Relaxed structures: CsHSO4

Biaxial strain was applied to CsHSO4 in the (100) plane. Positive strain is tensile. The atoms and the rest of the lattice relaxed, so that the only stress is the imposed one.

CsHSO4 (P21/c), relaxed in PBE+D3(BJ) (SIESTA):
{"group": "P2_1/c", "cell": {"a": 8.016, "b": 5.812, "c": 10.822, "beta": 118.07}, "sites": [["Cs", "4e", 0.2821, 0.2426, 0.6469], ["H", "4e", 0.024, 0.5076, 0.2727], ["O", "4e", 0.1131, 0.5353, 0.8713], ["O", "4e", 0.1256, 0.5353, 0.3792], ["O", "4e", 0.2952, 0.7446, 0.7747], ["O", "4e", 0.4048, 0.7413, 0.0342], ["S", "4e", 0.2459, 0.7363, 0.891]]}

CsHSO4 (P21/c), -0.5% biaxial strain in the (100) plane, relaxed in PBE (VASP):
{"group": "P2_1/c", "cell": {"a": 8.419, "b": 5.955, "c": 11.254, "beta": 119.86}, "sites": [["Cs", "4e", 0.2862, 0.2403, 0.652], ["H", "4e", 0.0327, 0.5083, 0.2825], ["O", "4e", 0.1093, 0.5464, 0.8685], ["O", "4e", 0.1268, 0.54, 0.3836], ["O", "4e", 0.3054, 0.7485, 0.8011], ["O", "4e", 0.3824, 0.7367, 0.0439], ["S", "4e", 0.2412, 0.7356, 0.9002]]}

CsHSO4 (P21/c), -0.5% biaxial strain in the (100) plane, relaxed in PBE+D3(BJ) (SIESTA):
{"group": "P2_1/c", "cell": {"a": 8.02, "b": 5.788, "c": 10.772, "beta": 117.68}, "sites": [["Cs", "4e", 0.2828, 0.2432, 0.6472], ["H", "4e", 0.0236, 0.5072, 0.2724], ["O", "4e", 0.1131, 0.5346, 0.8715], ["O", "4e", 0.125, 0.5343, 0.379], ["O", "4e", 0.2952, 0.7449, 0.774], ["O", "4e", 0.4031, 0.7421, 0.0338], ["S", "4e", 0.2452, 0.7367, 0.8907]]}

CsHSO4 (P21/c), -1% biaxial strain in the (100) plane, relaxed in PBE (VASP):
{"group": "P2_1/c", "cell": {"a": 8.435, "b": 5.925, "c": 11.198, "beta": 119.54}, "sites": [["Cs", "4e", 0.2868, 0.2411, 0.6529], ["H", "4e", 0.0326, 0.5083, 0.2821], ["O", "4e", 0.1102, 0.5452, 0.8687], ["O", "4e", 0.1271, 0.5391, 0.3833], ["O", "4e", 0.3051, 0.7482, 0.7998], ["O", "4e", 0.3817, 0.7373, 0.0434], ["S", "4e", 0.2412, 0.7356, 0.8997]]}

CsHSO4 (P21/c), -1% biaxial strain in the (100) plane, relaxed in PBE+D3(BJ) (SIESTA):
{"group": "P2_1/c", "cell": {"a": 8.026, "b": 5.758, "c": 10.718, "beta": 117.25}, "sites": [["Cs", "4e", 0.2839, 0.2435, 0.6475], ["H", "4e", 0.0233, 0.5073, 0.2722], ["O", "4e", 0.1133, 0.5334, 0.8716], ["O", "4e", 0.1245, 0.5333, 0.3787], ["O", "4e", 0.2948, 0.7449, 0.7729], ["O", "4e", 0.4016, 0.7428, 0.0331], ["S", "4e", 0.2446, 0.7368, 0.8902]]}

CsHSO4 (P21/c), -1.5% biaxial strain in the (100) plane, relaxed in PBE (VASP):
{"group": "P2_1/c", "cell": {"a": 8.452, "b": 5.895, "c": 11.141, "beta": 119.22}, "sites": [["Cs", "4e", 0.2874, 0.2419, 0.6536], ["H", "4e", 0.0323, 0.5085, 0.2818], ["O", "4e", 0.1113, 0.5438, 0.8688], ["O", "4e", 0.1275, 0.5382, 0.3829], ["O", "4e", 0.3046, 0.7479, 0.7982], ["O", "4e", 0.3812, 0.7378, 0.0427], ["S", "4e", 0.2412, 0.7355, 0.899]]}

CsHSO4 (P21/c), -1.5% biaxial strain in the (100) plane, relaxed in PBE+D3(BJ) (SIESTA):
{"group": "P2_1/c", "cell": {"a": 8.046, "b": 5.729, "c": 10.665, "beta": 116.83}, "sites": [["Cs", "4e", 0.2846, 0.2439, 0.6481], ["H", "4e", 0.0232, 0.5068, 0.2727], ["O", "4e", 0.1125, 0.5324, 0.8713], ["O", "4e", 0.1235, 0.5323, 0.3791], ["O", "4e", 0.2954, 0.7458, 0.7734], ["O", "4e", 0.3982, 0.7424, 0.0337], ["S", "4e", 0.2434, 0.7368, 0.8905]]}

CsHSO4 (P21/c), -1.5% biaxial strain in the (100) plane, other dimensions held, relaxed in PBE (VASP):
{"group": "P2_1/c", "cell": {"a": 8.373, "b": 5.895, "c": 11.141, "beta": 119.8}, "sites": [["Cs", "4e", 0.2854, 0.2412, 0.6526], ["H", "4e", 0.0317, 0.5081, 0.2812], ["O", "4e", 0.1119, 0.5435, 0.8695], ["O", "4e", 0.1281, 0.5389, 0.3834], ["O", "4e", 0.3044, 0.7478, 0.7973], ["O", "4e", 0.3875, 0.7376, 0.0437], ["S", "4e", 0.2433, 0.7355, 0.8994]]}

CsHSO4 (P21/c), -1.5% biaxial strain in the (100) plane, other dimensions held, relaxed in PBE+D3(BJ) (SIESTA):
{"group": "P2_1/c", "cell": {"a": 7.991, "b": 5.729, "c": 10.662, "beta": 117.73}, "sites": [["Cs", "4e", 0.2833, 0.2437, 0.6485], ["H", "4e", 0.0231, 0.5061, 0.2716], ["O", "4e", 0.1151, 0.5332, 0.8722], ["O", "4e", 0.1269, 0.5321, 0.3793], ["O", "4e", 0.2941, 0.7448, 0.7708], ["O", "4e", 0.4076, 0.7426, 0.0338], ["S", "4e", 0.2471, 0.7372, 0.8902]]}
